Computed properties of Zn2GeGa5 (P3m1)

This crystal was derived from Sn2GeSi5 (P3m1; itself made from Si by substitution) by replacing Si by Ga, then replacing Sn by Zn.

Method
We optimised the atoms and lattice with plane-wave r2SCAN in VASP, keeping the symmetry. For comparison we relaxed it with the machine-learned potential PET-MAD-S 1.6.

Computing times, on virtual CPUs of a shared AMD EPYC server
Method | k-points | One run
r2SCAN (VASP) | 10×10×3 | not given
r2SCAN (GPAW) | 10×10×3 | 11 min on 8 CPUs
PET-MAD-S 1.6 | n/a | under 1 s on 1 CPU
One run is the wall time to compute the 8-atom cell from scratch, at fixed geometry with those k-points, plus any analysis of its bands, orbitals and charges, which differs between methods.

An atom moved by 1.2 Å as the cell relaxed, so its bonds may not be those that it was built with. The density of states is a broadened average over interpolated bands, and can be 20% or more from the value at the Fermi level itself.

Structure
The crystal is trigonal (P3m1). Its primitive cell in fractional coordinates:
a, b, c = 4.103, 4.103, 10.874 Å; α, β, γ = 90°, 90°, 120°
Ga 0 0 0.3948
Ga 0 0 0.1532
Ga 0.3333 0.6667 0.2968
Ga 0.3333 0.6667 0.0424
Ga 0.6667 0.3333 0.6949
Ge 0 0 0.6216
Zn 0 0 0.8562
Zn 0.6667 0.3333 0.9402

Stability
At 0 K, PET-MAD-S 1.6 finds almost no stiffness against one strain. In r2SCAN it is unstable against its elements.

Properties
Property | r2SCAN | PET-MAD-S 1.6
Formation energy (eV/atom) | 0.110 | 0.089
Volume per atom (Å³) | 19.81 | 19.74
Density of states at E_F (states/eV per atom) | 0.34 | n/a

It has no band gap in r2SCAN. With 13×13×4 k-points in place of 10×10×3, r2SCAN gives a density of states at E_F of 0.38 states/eV per atom.